Computed properties of Au2SbSn (Pm)

Au2SbSn was built from Au2InSn (Pm) by replacing In by Sb.

Method
We optimised the atoms and lattice with plane-wave PBEsol in our DFT code, keeping the symmetry. For comparison we relaxed it with the machine-learned potential MACE-MPA-0.

Computing times, on virtual CPUs of a shared Intel Xeon server
Method | k-points | One run
PBEsol (our DFT code) | 11×10×8 | 4.5 min on 1 CPU
HLE17 (VASP) | 11×10×8 | not given
r2SCAN (VASP) | 11×10×8 | not given
HSE06 (our DFT code) | 9×8×7 | 2.7 min on 6 CPUs
HSEsol (our DFT code) | 9×8×7 | 3.5 min on 6 CPUs
MACE-MPA-0 | n/a | under 1 s on 1 CPU
One run is the wall time to compute the 4-atom cell from scratch, at fixed geometry with those k-points, plus any analysis of its bands, orbitals and charges, which differs between methods.

The plasma energy is the unscreened one, from the bands' slopes on the Fermi surface, which was sampled on a fine grid of its own, and not on the k-mesh. It is not the plasmon's energy, which is shifted by transitions between bands. Among metals that have been measured, Drude fits to optical data mostly come within 10% of such values for simple and noble metals. They are up to about 40% lower for transition metals and their compounds, and lower still for strongly correlated ones. The mean over directions is a root mean square. Spin-orbit coupling can matter with Au: in tests on metals with 5d elements, it lowered the plasma energy by 5% typically and 17% at most. The product ρλ of resistivity and mean free path follows from the Fermi surface alone, which was sampled on a fine grid of its own, and not on the k-mesh. It assumes one mean free path λ for all electrons, and gives neither ρ nor λ by itself. The smaller it is, the less resistivity a thin film's or wire's surfaces add. As a guide to real films it is rough: among metals that have been measured, fits to resistivity against thickness match it for some, and are larger for most, at times tenfold. The mean over directions is a harmonic one. Spin-orbit coupling can matter with Au: in tests on W and Pt, it raised ρλ by 10 to 25%.

Properties
Property | Method and value
Formation energy (eV/atom) | PBEsol gives −0.120, MACE-MPA-0 gives −0.108
Volume per atom (Å³) | PBEsol gives 21.77, MACE-MPA-0 gives 23.03
Drude plasma energy (mean over directions), in eV | PBEsol gives 7.93
Resistivity times mean free path, ρλ (mean over directions), in 10⁻¹⁶ Ω m² | PBEsol gives 9.0

It has no band gap in PBEsol. It has none in HSE06 or HSEsol either. r2SCAN in our DFT code has no result, as it relaxes the parent to another structure.

Stability
At 0 K, PBEsol finds no imaginary vibration in a supercell of 96 atoms.

Structure
The crystal is monoclinic (Pm). Its primitive cell in extended XYZ format, in Å:
4
Lattice="4.142 0 0.1811 0 3.8874 0 -1.7389 0 5.3313" pbc="T T T"
Sb 2.456 0 2.665
Sn 0.18 1.944 4.865
Au 2.182 0 5.462
Au 0.427 1.944 2.073